Relaxed structures: Ti2CSi

The amount of Ga in Ti2CSi was varied, by putting it in place of one Si atom in cells of 72, 32 and 16 atoms. In each cell the atoms and the lattice relaxed.

Ti2CSi (P63/mmc), relaxed in AM05 (Quantum ESPRESSO):
{"group": "P6_3/mmc", "cell": {"a": 3.013, "c": 12.768}, "sites": [["C", "2a", 0, 0, 0], ["Si", "2c", "1/3", "2/3", 0.25], ["Ti", "4f", "1/3", "2/3", 0.5916]]}

Ti2CSi (P63/mmc), relaxed in SCAN (VASP):
{"group": "P6_3/mmc", "cell": {"a": 3.04, "c": 12.774}, "sites": [["C", "2a", 0, 0, 0], ["Si", "2c", "1/3", "2/3", 0.25], ["Ti", "4f", "1/3", "2/3", 0.5923]]}

Ti2CSi (P63/mmc), relaxed in HSE06 (our DFT code):
{"group": "P6_3/mmc", "cell": {"a": 3.028, "c": 12.743}, "sites": [["C", "2a", 0, 0, 0], ["Si", "2c", "1/3", "2/3", 0.25], ["Ti", "4f", "1/3", "2/3", 0.5916]]}

Ti2CSi (P63/mmc), relaxed in LDA (CP2K):
{"group": "P6_3/mmc", "cell": {"a": 2.999, "c": 12.632}, "sites": [["C", "2a", 0, 0, 0], ["Si", "2c", "1/3", "2/3", 0.25], ["Ti", "4f", "1/3", "2/3", 0.5918]]}

Ga substituting for Si in Ti2CSi (P63/mmc), 5.56% Ga, relaxed in r2SCAN (our DFT code):
{"group": "P-6m2", "cell": {"a": 9.15, "c": 12.813}, "sites": [["C", "6n", 0.2225, 0.4449, 0.2511], ["C", "6n", 0.2227, 0.1114, 0.2515], ["C", "6n", 0.5556, 0.1112, 0.2487], ["Ga", "1a", 0, 0, 0], ["Si", "1c", "1/3", "2/3", 0], ["Si", "1e", "2/3", "1/3", 0], ["Si", "3k", 0.1091, 0.5545, 0.5], ["Si", "3k", 0.1122, 0.2243, 0.5], ["Si", "3k", 0.4489, 0.2245, 0.5], ["Si", "6l", 0.0065, 0.3314, 0], ["Ti", "2g", 0, 0, 0.3435], ["Ti", "2h", "1/3", "2/3", 0.3428], ["Ti", "2i", "2/3", "1/3", 0.3397], ["Ti", "6n", 0.1114, 0.2227, 0.1617], ["Ti", "6n", 0.1117, 0.5559, 0.1586], ["Ti", "6n", 0.443, 0.2215, 0.1573], ["Ti", "12o", 0.3345, 0.0006, 0.3421]]}

Ga substituting for Si in Ti2CSi (P63/mmc), 5.56% Ga, relaxed in PBEsol (our DFT code):
{"group": "P-6m2", "cell": {"a": 9.066, "c": 12.771}, "sites": [["C", "6n", 0.2225, 0.4449, 0.251], ["C", "6n", 0.2227, 0.1113, 0.2511], ["C", "6n", 0.5556, 0.1112, 0.2493], ["Ga", "1a", 0, 0, 0], ["Si", "1c", "1/3", "2/3", 0], ["Si", "1e", "2/3", "1/3", 0], ["Si", "3k", 0.1094, 0.5547, 0.5], ["Si", "3k", 0.1115, 0.2229, 0.5], ["Si", "3k", 0.4469, 0.2234, 0.5], ["Si", "6l", 0.0043, 0.3323, 0], ["Ti", "2g", 0, 0, 0.3427], ["Ti", "2h", "1/3", "2/3", 0.3427], ["Ti", "2i", "2/3", "1/3", 0.3405], ["Ti", "6n", 0.1116, 0.2231, 0.1612], ["Ti", "6n", 0.1116, 0.5558, 0.1589], ["Ti", "6n", 0.4435, 0.2218, 0.1579], ["Ti", "12o", 0.3342, 0.0005, 0.342]]}

Ga substituting for Si in Ti2CSi (P63/mmc), 5.56% Ga, relaxed in HSE06 (our DFT code):
{"group": "P-6m2", "cell": {"a": 9.093, "c": 12.765}, "sites": [["C", "6n", 0.2225, 0.4449, 0.2511], ["C", "6n", 0.2227, 0.1114, 0.2514], ["C", "6n", 0.5556, 0.1112, 0.2489], ["Ga", "1a", 0, 0, 0], ["Si", "1c", "1/3", "2/3", 0], ["Si", "1e", "2/3", "1/3", 0], ["Si", "3k", 0.109, 0.5545, 0.5], ["Si", "3k", 0.1118, 0.2237, 0.5], ["Si", "3k", 0.448, 0.224, 0.5], ["Si", "6l", 0.0056, 0.3315, 0], ["Ti", "2g", 0, 0, 0.3431], ["Ti", "2h", "1/3", "2/3", 0.3427], ["Ti", "2i", "2/3", "1/3", 0.3399], ["Ti", "6n", 0.1114, 0.2229, 0.1619], ["Ti", "6n", 0.1117, 0.5559, 0.159], ["Ti", "6n", 0.4431, 0.2216, 0.1578], ["Ti", "12o", 0.3344, 0.0006, 0.342]]}

Ga substituting for Si in Ti2CSi (P63/mmc), 12.5% Ga, relaxed in r2SCAN (our DFT code):
{"group": "P-6m2", "cell": {"a": 6.101, "c": 12.855}, "sites": [["C", "2h", "1/3", "2/3", 0.2525], ["C", "6n", 0.3347, 0.1674, 0.2505], ["Ga", "1a", 0, 0, 0], ["Si", "1f", "2/3", "1/3", 0.5], ["Si", "3j", 0.0144, 0.5072, 0], ["Si", "3k", 0.1639, 0.3279, 0.5], ["Ti", "2g", 0, 0, 0.3417], ["Ti", "2i", "2/3", "1/3", 0.1575], ["Ti", "6n", 0.1675, 0.335, 0.1617], ["Ti", "6n", 0.5005, 0.0011, 0.3429]]}

Ga substituting for Si in Ti2CSi (P63/mmc), 12.5% Ga, relaxed in PBEsol (our DFT code):
{"group": "P-6m2", "cell": {"a": 6.046, "c": 12.811}, "sites": [["C", "2h", "1/3", "2/3", 0.2523], ["C", "6n", 0.3345, 0.1673, 0.2507], ["Ga", "1a", 0, 0, 0], ["Si", "1f", "2/3", "1/3", 0.5], ["Si", "3j", 0.0108, 0.5054, 0], ["Si", "3k", 0.1648, 0.3295, 0.5], ["Ti", "2g", 0, 0, 0.3418], ["Ti", "2i", "2/3", "1/3", 0.158], ["Ti", "6n", 0.1675, 0.3349, 0.1616], ["Ti", "6n", 0.5005, 0.0009, 0.3428]]}

Ga substituting for Si in Ti2CSi (P63/mmc), 12.5% Ga, relaxed in HSE06 (our DFT code):
{"group": "P-6m2", "cell": {"a": 6.064, "c": 12.811}, "sites": [["C", "2h", "1/3", "2/3", 0.2525], ["C", "6n", 0.3347, 0.1673, 0.2508], ["Ga", "1a", 0, 0, 0], ["Si", "1f", "2/3", "1/3", 0.5], ["Si", "3j", 0.0119, 0.5059, 0], ["Si", "3k", 0.1643, 0.3287, 0.5], ["Ti", "2g", 0, 0, 0.3417], ["Ti", "2i", "2/3", "1/3", 0.1583], ["Ti", "6n", 0.1675, 0.335, 0.1621], ["Ti", "6n", 0.5005, 0.001, 0.3429]]}

Ga substituting for Si in Ti2CSi (P63/mmc), 25% Ga, relaxed in r2SCAN (our DFT code):
16
Lattice="3.0547 0 0 -1.5274 2.6455 0 0 0 25.8215" pbc="T T T"
Ti 1.527 0.882 1.04
Ga 0 1.764 3.228
Ti 1.527 0.882 5.415
C 0 0 6.55
Ti 0 1.764 7.733
Si 1.527 0.882 9.757
Ti 0 1.764 11.777
C 0 0 12.95
Ti 1.527 0.882 14.121
Si 0 1.764 16.138
Ti 1.527 0.882 18.156
C 0 0 19.326
Ti 0 1.764 20.5
Si 1.527 0.882 22.52
Ti 0 1.764 24.544
C 0 0 25.727

Ga substituting for Si in Ti2CSi (P63/mmc), 25% Ga, relaxed in PBEsol (our DFT code):
16
Lattice="3.0285 0 0 -1.5143 2.6228 0 0 0 25.7213" pbc="T T T"
Ti 1.514 0.874 1.036
Ga 0 1.749 3.215
Ti 1.514 0.874 5.394
C 0 0 6.525
Ti 0 1.749 7.699
Si 1.514 0.874 9.719
Ti 0 1.749 11.733
C 0 0 12.9
Ti 1.514 0.874 14.066
Si 0 1.749 16.076
Ti 1.514 0.874 18.086
C 0 0 19.252
Ti 0 1.749 20.419
Si 1.514 0.874 22.433
Ti 0 1.749 24.452
C 0 0 25.627

Ga substituting for Si in Ti2CSi (P63/mmc), 25% Ga, relaxed in AM05 (Quantum ESPRESSO):
16
Lattice="3.0222 0 0 -1.5111 2.6173 0 0 0 25.7729" pbc="T T T"
Ti 1.511 0.872 1.035
Ga 0 1.745 3.222
Ti 1.511 0.872 5.408
C 0 0 6.54
Ti 0 1.745 7.714
Si 1.511 0.872 9.738
Ti 0 1.745 11.757
C 0 0 12.924
Ti 1.511 0.872 14.091
Si 0 1.745 16.108
Ti 1.511 0.872 18.125
C 0 0 19.292
Ti 0 1.745 20.459
Si 1.511 0.872 22.478
Ti 0 1.745 24.502
C 0 0 25.676

Ga substituting for Si in Ti2CSi (P63/mmc), 25% Ga, relaxed in SCAN (VASP):
16
Lattice="3.049 0 0 -1.5245 2.6405 0 0 0 25.7826" pbc="T T T"
Ti 1.525 0.88 1.05
Ga 0 1.76 3.223
Ti 1.525 0.88 5.395
C 0 0 6.535
Ti 0 1.76 7.724
Si 1.525 0.88 9.734
Ti 0 1.76 11.748
C 0 0 12.924
Ti 1.525 0.88 14.097
Si 0 1.76 16.114
Ti 1.525 0.88 18.131
C 0 0 19.304
Ti 0 1.76 20.481
Si 1.525 0.88 22.494
Ti 0 1.76 24.504
C 0 0 25.693

Ga substituting for Si in Ti2CSi (P63/mmc), 25% Ga, relaxed in HSE06 (our DFT code):
16
Lattice="3.0342 0 0 -1.5171 2.6277 0 0 0 25.8033" pbc="T T T"
Ti 1.517 0.876 1.018
Ga 0 1.752 3.225
Ti 1.517 0.876 5.433
C 0 0 6.557
Ti 0 1.752 7.734
Si 1.517 0.876 9.757
Ti 0 1.752 11.777
C 0 0 12.944
Ti 1.517 0.876 14.106
Si 0 1.752 16.127
Ti 1.517 0.876 18.148
C 0 0 19.311
Ti 0 1.752 20.477
Si 1.517 0.876 22.497
Ti 0 1.752 24.52
C 0 0 25.697

Ga substituting for Si in Ti2CSi (P63/mmc), 25% Ga, relaxed in LDA (CP2K):
16
Lattice="3.0068 0 0 -1.5034 2.604 0 0 0 25.4756" pbc="T T T"
Ti 1.503 0.868 1.037
Ga 0 1.736 3.184
Ti 1.503 0.868 5.332
C 0 0 6.457
Ti 0 1.736 7.619
Si 1.503 0.868 9.621
Ti 0 1.736 11.616
C 0 0 12.773
Ti 1.503 0.868 13.929
Si 0 1.736 15.922
Ti 1.503 0.868 17.916
C 0 0 19.071
Ti 0 1.736 20.228
Si 1.503 0.868 22.224
Ti 0 1.736 24.225
C 0 0 25.388
